Relaxed structures: Pd5Cu2Sb

One point defect at a time was put into Pd5Cu2Sb: Cu vacancy; Pd vacancy (next to 8 Pd and 4 Sb); Sb vacancy. The perfect cell has 32 atoms. Its lattice was held, and the atoms relaxed.

Pd5Cu2Sb (C2/m), relaxed in r2SCAN:
{"group": "C2/m", "cell": {"a": 5.746, "b": 5.746, "c": 7.666, "beta": 112.01}, "sites": [["Cu", "4i", 0.2489, 0, 0.4979], ["Pd", "2a", 0, 0, 0], ["Pd", "8j", 0.1139, 0.2501, 0.728], ["Sb", "2b", 0, 0.5, 0]]}

Pd5Cu2Sb (C2/m), relaxed in PBEsol:
{"group": "C2/m", "cell": {"a": 5.703, "b": 5.703, "c": 7.619, "beta": 111.98}, "sites": [["Cu", "4i", 0.2487, 0, 0.4975], ["Pd", "2a", 0, 0, 0], ["Pd", "8j", 0.1144, 0.25, 0.729], ["Sb", "2b", 0, 0.5, 0]]}

A neutral Cu vacancy in Pd5Cu2Sb (C2/m), 32-atom cell, relaxed in r2SCAN:
31
Lattice="-2.0316 -2.0316 7.1075 8.1264 0 0 0 8.1264 0" pbc="T T T"
Sb 2.049 2.049 0.032
Pd 4.099 4.099 0.017
Pd 8.085 4.094 0.013
Pd 4.094 8.085 0.013
Pd 2.034 -0.005 1.897
Pd 6.092 -0.003 1.924
Pd -0.005 2.034 1.897
Pd -0.003 6.092 1.924
Pd 4.066 2.069 1.975
Pd 2.069 4.066 1.975
Pd 6.052 4.065 2.009
Pd 4.065 6.052 2.009
Cu 0.004 0.004 3.544
Cu 4.059 0.004 3.54
Cu 0.004 4.059 3.54
Cu 1.992 1.992 3.557
Cu 6.133 1.993 3.566
Cu 1.993 6.133 3.566
Cu 6.132 6.132 3.579
Pd 4.061 2.064 5.101
Pd 2.064 4.061 5.101
Pd 6.068 4.059 5.112
Pd 4.059 6.068 5.112
Pd 2.036 0 5.216
Pd 6.091 0.004 5.216
Pd 0 2.036 5.216
Pd 0.004 6.091 5.216
Sb 4.051 0.017 7.083
Sb 0.017 4.051 7.083
Sb 4.053 4.053 7.064
Pd 6.062 6.062 7.093

A neutral Cu vacancy in Pd5Cu2Sb (C2/m), 32-atom cell, relaxed in PBEsol:
31
Lattice="-2.0163 -2.0163 7.0656 8.0651 0 0 0 8.0651 0" pbc="T T T"
Sb 2.033 2.033 0.032
Pd 4.067 4.067 0.016
Pd 8.025 4.063 0.013
Pd 4.063 8.025 0.013
Pd 2.018 -0.006 1.881
Pd 6.047 -0.004 1.907
Pd -0.006 2.018 1.881
Pd -0.004 6.047 1.907
Pd 4.036 2.055 1.961
Pd 2.055 4.036 1.961
Pd 6.005 4.035 1.992
Pd 4.035 6.005 1.992
Cu 0.005 0.005 3.525
Cu 4.028 0.004 3.518
Cu 1.976 1.976 3.536
Cu 6.087 1.978 3.544
Cu 0.004 4.028 3.518
Cu 1.978 6.087 3.544
Cu 6.087 6.087 3.558
Pd 4.031 2.051 5.073
Pd 2.051 4.031 5.073
Pd 6.019 4.028 5.083
Pd 4.028 6.019 5.083
Pd 2.022 0 5.189
Pd 6.044 0.004 5.19
Pd 0 2.022 5.189
Pd 0.004 6.044 5.19
Sb 4.02 0.016 7.043
Sb 0.016 4.02 7.043
Sb 4.022 4.022 7.028
Pd 6.017 6.017 7.049

A neutral Pd vacancy (next to 8 Pd and 4 Sb) in Pd5Cu2Sb (C2/m), 32-atom cell, relaxed in r2SCAN:
{"group": "C2/m", "cell": {"a": 11.492, "b": 11.492, "c": 7.666, "beta": 112.01}, "sites": [["Cu", "4i", 0.1227, 0, 0.4983], ["Cu", "4i", 0.1267, 0.5, 0.4996], ["Cu", "8j", 0.1255, 0.248, 0.5027], ["Pd", "2b", 0, 0.5, 0], ["Pd", "4e", 0.25, 0.25, 0], ["Pd", "8j", 0.0566, 0.3745, 0.7258], ["Pd", "8j", 0.0574, 0.1233, 0.7375], ["Pd", "8j", 0.1894, 0.1235, 0.2648], ["Pd", "8j", 0.1933, 0.3746, 0.2725], ["Sb", "4g", 0, 0.2494, 0], ["Sb", "4i", 0.2494, 0, 0.9999]]}

A neutral Pd vacancy (next to 8 Pd and 4 Sb) in Pd5Cu2Sb (C2/m), 32-atom cell, relaxed in PBEsol:
{"group": "C2/m", "cell": {"a": 11.406, "b": 11.406, "c": 7.619, "beta": 111.98}, "sites": [["Cu", "4i", 0.1229, 0, 0.4986], ["Cu", "4i", 0.1264, 0.5, 0.4991], ["Cu", "8j", 0.1255, 0.2482, 0.5028], ["Pd", "2b", 0, 0.5, 0], ["Pd", "4e", 0.25, 0.25, 0], ["Pd", "8j", 0.057, 0.3746, 0.7271], ["Pd", "8j", 0.0575, 0.1234, 0.7374], ["Pd", "8j", 0.1896, 0.1236, 0.2649], ["Pd", "8j", 0.1929, 0.3746, 0.2711], ["Sb", "4g", 0, 0.2487, 0], ["Sb", "4i", 0.2489, 0, 0]]}

A neutral Sb vacancy in Pd5Cu2Sb (C2/m), 32-atom cell, relaxed in r2SCAN:
{"group": "C2/m", "cell": {"a": 11.492, "b": 11.492, "c": 7.666, "beta": 112.01}, "sites": [["Cu", "4i", 0.1239, 0, 0.4993], ["Cu", "4i", 0.1268, 0.5, 0.5033], ["Cu", "8j", 0.1245, 0.2492, 0.4981], ["Pd", "4g", 0, 0.2462, 0], ["Pd", "4i", 0.2459, 0, 0.0001], ["Pd", "8j", 0.0573, 0.3752, 0.7304], ["Pd", "8j", 0.0575, 0.1249, 0.731], ["Pd", "8j", 0.1919, 0.1249, 0.2695], ["Pd", "8j", 0.192, 0.3752, 0.2691], ["Sb", "2b", 0, 0.5, 0], ["Sb", "4e", 0.25, 0.25, 0]]}

A neutral Sb vacancy in Pd5Cu2Sb (C2/m), 32-atom cell, relaxed in PBEsol:
{"group": "C2/m", "cell": {"a": 11.406, "b": 11.406, "c": 7.619, "beta": 111.98}, "sites": [["Cu", "4i", 0.124, 0, 0.4998], ["Cu", "4i", 0.1268, 0.5, 0.503], ["Cu", "8j", 0.1246, 0.2491, 0.4986], ["Pd", "4g", 0, 0.2459, 0], ["Pd", "4i", 0.2458, 0, 0.0002], ["Pd", "8j", 0.0574, 0.1244, 0.7326], ["Pd", "8j", 0.0575, 0.3751, 0.7309], ["Pd", "8j", 0.1912, 0.1245, 0.2683], ["Pd", "8j", 0.1919, 0.375, 0.2684], ["Sb", "2b", 0, 0.5, 0], ["Sb", "4e", 0.25, 0.25, 0]]}
